Ti2RhAl3 (P3m1)

Ti2RhAl3 was modelled from Ti2AgAl3 (P3m1; itself made from Al by substitution) by replacing Ag by Rh.

How was it computed?
Structure relaxed by r2SCAN in our DFT code. Relaxed separately: the hybrid HSE06 (our DFT code).

Computing times, on virtual CPUs of a shared AMD EPYC server
Method | k-points | One run
r2SCAN (our DFT code) | 16×16×3 | 60 s on 1 CPU
MS0 (VASP) | 16×16×3 | not given
rSCAN (VASP) | 16×16×3 | not given
HSE06 (our DFT code) | 13×13×3 | 59 s on 4 CPUs
One run is the wall time to compute the 6-atom cell from scratch, at fixed geometry with those k-points, plus any analysis of its bands, orbitals and charges, which differs between methods.

The plasma energy is the unscreened one, from the bands' slopes on the Fermi surface, which was sampled on a fine grid of its own, and not on the k-mesh. It is not the plasmon's energy, which is shifted by transitions between bands. Among metals that have been measured, Drude fits to optical data mostly come within 10% of such values for simple and noble metals. They are up to about 40% lower for transition metals and their compounds, and lower still for strongly correlated ones. The mean over directions is a root mean square, and can be far from the value in any one direction: here the values in the basal plane and along c differ by a factor of up to 3.3. The resistivity is only the part that phonons cause in a perfect, ordered crystal, by the Boltzmann equation with harmonic phonons and no thermal expansion. In tests, half of 74 compounds measured 1.1 to 2 times r2SCAN's value, or 1.2 to 2.1 times PBEsol's, in part from their defects. A quarter measured more, carbides often several times as much, and a few about a third less than was computed. The mean over directions is the inverse of the mean conductivity, and is near a polycrystal's value. HSE06 tends to make a metal's bands too wide and its moments too large, so a GGA is often nearer to measurement.

Where are the atoms?
The crystal is trigonal (P3m1). Its primitive cell in JSON:
{"lattice_angstrom": [[2.8978, 0.0, 0.0], [-1.4489, 2.5096, 0.0], [0.0, 0.0, 13.075]], "species": ["Al", "Al", "Al", "Ti", "Ti", "Rh"], "fractional": [[0.0, 0.0, 0.9909], [0.0, 0.0, 0.5195], [0.6667, 0.3333, 0.8144], [0.3333, 0.6667, 0.1684], [0.6667, 0.3333, 0.3381], [0.3333, 0.6667, 0.6688]]}

What does the calculation predict?
Property | r2SCAN | HSE06
Formation energy (eV/atom) | −0.340 | −0.397
Volume per atom (Å³) | 15.85 | 15.90
Resistivity from phonons at 300 K (mean over directions), in μΩ cm | 38.9 | n/a
Drude plasma energy (mean over directions), in eV | 3.09 | n/a

It has no band gap in r2SCAN, and the states at the Fermi level are mainly Ti d and Rh d. It has none in HSE06 either.

What is known of its stability?
At 0 K, r2SCAN finds no imaginary vibration in a supercell of 300 atoms.